Relaxed structures: Ba2Pt3

One point defect at a time was put into Ba2Pt3: Pt vacancy (site 1 of 2); Pt vacancy (site 2 of 2); Pt interstitial. The perfect cell has 30 atoms. Its lattice was held, and the atoms relaxed.

Ba2Pt3 (C2/c), relaxed in r2SCAN (our DFT code):
{"group": "C2/c", "cell": {"a": 5.556, "b": 10.619, "c": 8.554, "beta": 90.0}, "sites": [["Ba", "8f", 0.25, 0.4057, 0.0911], ["Pt", "4d", 0.25, 0.25, 0.5], ["Pt", "4e", 0, 0.1628, 0.25], ["Pt", "4e", 0, 0.3373, 0.75]]}

Ba2Pt3 (started in C2/c), relaxed in PBEsol (our DFT code):
{"group": "Cmce", "cell": {"a": 5.479, "b": 10.488, "c": 8.469}, "sites": [["Ba", "8f", 0, 0.1556, 0.4087], ["Pt", "4a", 0, 0, 0], ["Pt", "8e", 0.25, 0.088, 0.75]]}

Ba2Pt3 (started in C2/c), relaxed in rev-vdW-DF2 (CP2K):
{"group": "Cmce", "cell": {"a": 5.583, "b": 10.768, "c": 8.561}, "sites": [["Ba", "8f", 0, 0.1564, 0.0924], ["Pt", "4b", 0, 0, 0.5], ["Pt", "8e", 0.25, 0.0879, 0.75]]}

A neutral Pt vacancy (site 1 of 2) in Ba2Pt3 (C2/c), 30-atom cell, relaxed in r2SCAN (our DFT code):
{"group": "P-1", "cell": {"a": 9.881, "b": 9.881, "c": 10.2, "alpha": 62.65, "beta": 62.65, "gamma": 65.0}, "sites": [["Ba", "2i", 0.0155, 0.7075, 0.4183], ["Ba", "2i", 0.0392, 0.3466, 0.9089], ["Ba", "2i", 0.2849, 0.9795, 0.0866], ["Ba", "2i", 0.3146, 0.6252, 0.5928], ["Ba", "2i", 0.3566, 0.0423, 0.4003], ["Ba", "2i", 0.3826, 0.6797, 0.903], ["Pt", "1b", 0, 0, 0.5], ["Pt", "2i", 0.0782, 0.2543, 0.2464], ["Pt", "2i", 0.1001, 0.9103, 0.7432], ["Pt", "2i", 0.2427, 0.4257, 0.247], ["Pt", "2i", 0.2603, 0.0734, 0.7409], ["Pt", "2i", 0.3274, 0.3407, 0.5006], ["Pt", "2i", 0.3351, 0.3291, 0], ["Pt", "2i", 0.4077, 0.5939, 0.2486], ["Pt", "2i", 0.4205, 0.2445, 0.7496]]}

A neutral Pt vacancy (site 1 of 2) in Ba2Pt3 (C2/c), 30-atom cell, relaxed in PBEsol (our DFT code):
{"group": "P-1", "cell": {"a": 9.749, "b": 9.749, "c": 10.087, "alpha": 62.75, "beta": 62.75, "gamma": 65.08}, "sites": [["Ba", "2i", 0.016, 0.7075, 0.4178], ["Ba", "2i", 0.0394, 0.3464, 0.9087], ["Ba", "2i", 0.2848, 0.9794, 0.0873], ["Ba", "2i", 0.3145, 0.6252, 0.5933], ["Ba", "2i", 0.3564, 0.0425, 0.4006], ["Ba", "2i", 0.3826, 0.68, 0.903], ["Pt", "1b", 0, 0, 0.5], ["Pt", "2i", 0.0778, 0.255, 0.2465], ["Pt", "2i", 0.0996, 0.9101, 0.7436], ["Pt", "2i", 0.2423, 0.4259, 0.2471], ["Pt", "2i", 0.2601, 0.0732, 0.7417], ["Pt", "2i", 0.3272, 0.3402, 0.5009], ["Pt", "2i", 0.3352, 0.3294, 0.9998], ["Pt", "2i", 0.4076, 0.5937, 0.2491], ["Pt", "2i", 0.4211, 0.2439, 0.7497]]}

A neutral Pt vacancy (site 2 of 2) in Ba2Pt3 (C2/c), 30-atom cell, relaxed in r2SCAN (our DFT code):
{"group": "C2", "cell": {"a": 16.668, "b": 10.619, "c": 10.2, "beta": 123.0}, "sites": [["Ba", "4c", 0.0323, 0.3237, 0.3377], ["Ba", "4c", 0.0337, 0.0105, 0.8435], ["Ba", "4c", 0.1305, 0.8129, 0.6482], ["Ba", "4c", 0.1399, 0.5103, 0.1558], ["Ba", "4c", 0.1932, 0.5134, 0.8321], ["Ba", "4c", 0.1964, 0.8237, 0.3384], ["Pt", "2a", 0, 0.2536, 0], ["Pt", "2a", 0, 0.7547, 0], ["Pt", "2b", 0, 0.08, 0.5], ["Pt", "4c", 0.0029, 0.6642, 0.2524], ["Pt", "4c", 0.1627, 0.0785, 0.4984], ["Pt", "4c", 0.1652, 0.174, 0.7486], ["Pt", "4c", 0.1659, 0.7556, 0.9967], ["Pt", "4c", 0.1668, 0.1649, 0.2507], ["Pt", "4c", 0.1679, 0.2557, 0.0031], ["Pt", "4c", 0.1687, 0.5789, 0.4909]]}

A neutral Pt vacancy (site 2 of 2) in Ba2Pt3 (C2/c), 30-atom cell, relaxed in PBEsol (our DFT code):
{"group": "C2", "cell": {"a": 16.437, "b": 10.488, "c": 10.087, "beta": 122.9}, "sites": [["Ba", "4c", 0.0323, 0.3239, 0.3384], ["Ba", "4c", 0.0334, 0.0104, 0.8435], ["Ba", "4c", 0.1304, 0.8133, 0.6482], ["Ba", "4c", 0.1395, 0.5103, 0.1556], ["Ba", "4c", 0.1936, 0.5134, 0.833], ["Ba", "4c", 0.1967, 0.8234, 0.3391], ["Pt", "2a", 0, 0.254, 0], ["Pt", "2a", 0, 0.7544, 0], ["Pt", "2b", 0, 0.0797, 0.5], ["Pt", "4c", 0.0027, 0.6649, 0.2527], ["Pt", "4c", 0.1633, 0.0779, 0.4988], ["Pt", "4c", 0.1653, 0.1731, 0.7489], ["Pt", "4c", 0.1661, 0.7561, 0.9969], ["Pt", "4c", 0.1669, 0.1654, 0.2509], ["Pt", "4c", 0.1677, 0.2562, 0.0028], ["Pt", "4c", 0.1682, 0.5781, 0.4913]]}

A neutral Pt interstitial in Ba2Pt3 (C2/c), 30-atom cell, relaxed in r2SCAN (our DFT code):
31
Lattice="8.3338 -5.3093 0 -8.3338 -5.3093 0 5.5559 0 -8.5538" pbc="T T T"
Pt 5.559 -10.584 -8.529
Pt 2.783 -5.315 -8.535
Ba 2.797 -8.974 -7.813
Ba 5.629 -3.676 -7.847
Ba -0.053 -3.599 -7.781
Pt 4.218 -6.306 -6.456
Pt 6.961 -6.21 -6.459
Pt 9.739 -6.182 -6.438
Pt 4.169 -0.892 -6.419
Pt 1.412 -6.266 -6.338
Pt -1.419 -6.19 -6.334
Ba 2.839 -3.713 -5.506
Ba 5.526 -8.955 -5.023
Ba 8.357 -3.655 -5.025
Pt 2.782 -10.5 -4.314
Pt 5.575 -5.341 -4.303
Pt 0.011 -5.283 -4.245
Ba -2.663 -6.985 -3.46
Ba 2.791 -6.914 -3.469
Ba -0.089 -1.691 -3.521
Pt 2.789 -2.247 -3.121
Pt 4.195 -4.39 -2.185
Pt 1.403 -9.691 -2.116
Pt -4.172 -4.37 -2.103
Pt -1.382 -4.406 -2.098
Pt 1.394 -4.375 -2.143
Pt 6.953 -4.437 -2.136
Ba 0.016 -7 -0.785
Ba 5.569 -6.988 -0.778
Ba -5.548 -6.895 -0.419
Pt 2.814 -5.331 -0.039

A neutral Pt interstitial in Ba2Pt3 (C2/c), 30-atom cell, relaxed in PBEsol (our DFT code):
31
Lattice="8.2187 -5.2439 0 -8.2187 -5.2439 0 5.4791 0 -8.4689" pbc="T T T"
Pt 5.484 -10.46 -8.441
Pt 2.74 -5.259 -8.445
Ba 5.533 -3.635 -7.758
Ba 2.767 -8.87 -7.732
Ba -0.041 -3.571 -7.71
Pt 4.153 -6.245 -6.385
Pt 6.864 -6.144 -6.405
Pt 9.602 -6.119 -6.382
Pt 4.113 -0.901 -6.351
Pt 1.396 -6.202 -6.265
Pt -1.393 -6.121 -6.267
Ba 2.795 -3.675 -5.425
Ba 5.462 -8.845 -4.978
Ba 8.231 -3.611 -4.985
Pt 2.741 -10.323 -4.305
Pt 5.494 -5.274 -4.263
Pt 0.017 -5.21 -4.196
Ba -0.102 -1.665 -3.497
Ba -2.606 -6.895 -3.426
Ba 2.752 -6.838 -3.423
Pt 2.754 -2.152 -3.086
Pt 4.133 -4.306 -2.172
Pt 1.383 -9.591 -2.1
Pt 6.857 -4.378 -2.114
Pt -4.114 -4.337 -2.089
Pt -1.363 -4.341 -2.07
Pt 1.378 -4.285 -2.123
Ba 0.018 -6.915 -0.781
Ba 5.492 -6.904 -0.774
Ba 2.744 -1.596 -0.389
Pt 2.775 -5.261 -0.05

A neutral Pt interstitial in Ba2Pt3 (C2/c), 30-atom cell, relaxed in rev-vdW-DF2 (CP2K):
31
Lattice="8.3743 -5.3842 0 -8.3743 -5.3842 0 5.5829 0 -8.5605" pbc="T T T"
Pt 5.576 -10.733 -8.525
Pt 2.802 -5.41 -8.547
Ba 2.809 -9.102 -7.796
Ba -0.057 -3.652 -7.765
Ba 5.663 -3.716 -7.835
Pt 4.242 -6.422 -6.463
Pt 6.992 -6.307 -6.463
Pt 9.784 -6.291 -6.436
Pt 4.192 -0.926 -6.409
Pt 1.423 -6.387 -6.333
Pt -1.424 -6.285 -6.325
Ba 2.854 -3.79 -5.562
Ba 5.558 -9.076 -5.039
Ba 8.39 -3.703 -5.044
Pt 2.793 -10.651 -4.306
Pt 5.588 -5.403 -4.308
Pt 0.027 -5.339 -4.249
Ba 2.808 -7.021 -3.455
Ba -0.104 -1.709 -3.513
Ba -2.663 -7.076 -3.442
Pt 2.802 -2.287 -3.178
Pt 4.208 -4.419 -2.187
Pt 1.402 -9.826 -2.113
Pt 6.981 -4.48 -2.133
Pt -4.191 -4.429 -2.101
Pt -1.384 -4.445 -2.097
Pt 1.413 -4.402 -2.147
Ba 0.021 -7.092 -0.804
Ba 5.593 -7.083 -0.788
Ba -5.579 -6.988 -0.436
Pt 2.829 -5.41 -0.04
